Zr2Ag2In3Sn (Fmmm)

This crystal was derived from ZrAgIn2 (P4/mmm) by replacing 25% of the In by Sn in an ordered pattern.

Method
We optimised the atoms and lattice with plane-wave r2SCAN in our DFT code, keeping the symmetry. For comparison we relaxed it with the hybrid HSE06 (our DFT code), PBEsol (our DFT code) and the machine-learned potential PET-OMat-S.

Computing times, on virtual CPUs of a shared AMD EPYC server
Method | k-points | One run
r2SCAN (our DFT code) | 9×9×9 | 2.5 min on 1 CPU
r2SCAN (VASP) | 9×9×9 | not given
PBEsol (our DFT code) | 9×9×9 | 94 s on 1 CPU
MS-PBEl (VASP) | 9×9×9 | not given
r2SCAN+rVV10 (our DFT code) | 9×9×9 | 78 s on 1 CPU
HSE06 (our DFT code) | 7×7×7 | 1.7 min on 8 CPUs
PET-OMat-S | n/a | under 1 s on 1 CPU
One run is the wall time to compute the 8-atom cell from scratch, at fixed geometry with those k-points, plus any analysis of its bands, orbitals and charges, which differs between methods.

HSE06 tends to make a metal's bands too wide and its moments too large, so a GGA is often nearer to measurement. The density of states is a broadened average over interpolated bands, and can be 20% or more from the value at the Fermi level itself.

Structure
The crystal is orthorhombic, Fmmm (No. 69), with a = 8.429 Å, b = 8.791 Å, c = 8.993 Å. Its sites are Zr 8e (1/4, 1/4, 0); Ag 8d (1/4, 0, 1/4); Sn 4a (0, 0, 0); In 4b (0, 0, 1/2), 8c (0, 1/4, 1/4).

Properties
Formation energy (eV/atom): r2SCAN gives −0.311, HSE06 gives −0.321, PBEsol gives −0.326, PET-OMat-S gives −0.275
Volume per atom (Å³): r2SCAN gives 20.82, HSE06 gives 20.82, PBEsol gives 20.22, PET-OMat-S gives 21.22
Bulk modulus (GPa): HSE06 gives 95, PBEsol gives 102, PET-OMat-S gives 84
Density of states within 0.4 eV of E_F (states/eV per atom): r2SCAN gives 0.34, HSE06 gives 0.29, PBEsol gives 0.36
Shear modulus (GPa): HSE06 gives 49, PBEsol gives 51, PET-OMat-S gives 41
Debye temperature from elasticity (K): HSE06 gives 288, PBEsol gives 293, PET-OMat-S gives 264

It has no band gap in r2SCAN. It has none in HSE06 either.

Stability
At 0 K, PBEsol finds no imaginary vibration at the zone centre. Its r2SCAN energy of mixing from ZrAgIn2 and ZrAgSn2 in the P4/mmm structure is −18 meV/atom.